Relaxed structures: Co4NiAl3

Shear strain was applied to Co4NiAl3 between [001] and [100]. The strain is the decrease of the right angle between them, in hundredths of a radian. Only the atoms relaxed in the strained cells.

Co4NiAl3 (P4mm), +1.12% shear strain between [001] and [100], spin-polarized, relaxed in PBEsol (VASP):
{"group": "Pm", "cell": {"a": 2.911, "b": 2.911, "c": 10.93, "beta": 90.64}, "sites": [["Al", "1a", 0.9994, 0, 0.5259], ["Al", "1b", 0.5, 0.5, 0.3615], ["Al", "1b", 0.5005, 0.5, 0.1135], ["Co", "1a", 0.9984, 0, 0.2479], ["Co", "1a", 0.9998, 0, 0.7641], ["Co", "1a", 0, 0, 0.9898], ["Co", "1b", 0.5007, 0.5, 0.865], ["Ni", "1b", 0.5012, 0.5, 0.6323]]}

Co4NiAl3 (P4mm), +2.25% shear strain between [001] and [100], spin-polarized, relaxed in PBEsol (VASP):
{"group": "Pm", "cell": {"a": 2.911, "b": 2.911, "c": 10.93, "beta": 91.29}, "sites": [["Al", "1a", 0.9989, 0, 0.526], ["Al", "1b", 0.5, 0.5, 0.3615], ["Al", "1b", 0.501, 0.5, 0.1135], ["Co", "1a", 0.9968, 0, 0.2479], ["Co", "1a", 0.9997, 0, 0.7641], ["Co", "1a", 0, 0, 0.9898], ["Co", "1b", 0.5014, 0.5, 0.865], ["Ni", "1b", 0.5024, 0.5, 0.6323]]}

Co4NiAl3 (P4mm), +3.38% shear strain between [001] and [100], spin-polarized, relaxed in PBEsol (VASP):
{"group": "Pm", "cell": {"a": 2.911, "b": 2.911, "c": 10.931, "beta": 91.94}, "sites": [["Al", "1a", 0.9983, 0, 0.526], ["Al", "1b", 0.5, 0.5, 0.3614], ["Al", "1b", 0.5015, 0.5, 0.1134], ["Co", "1a", 0.9951, 0, 0.2479], ["Co", "1a", 0.9996, 0, 0.7642], ["Co", "1a", 0.9999, 0, 0.9899], ["Co", "1b", 0.502, 0.5, 0.865], ["Ni", "1b", 0.5036, 0.5, 0.6323]]}
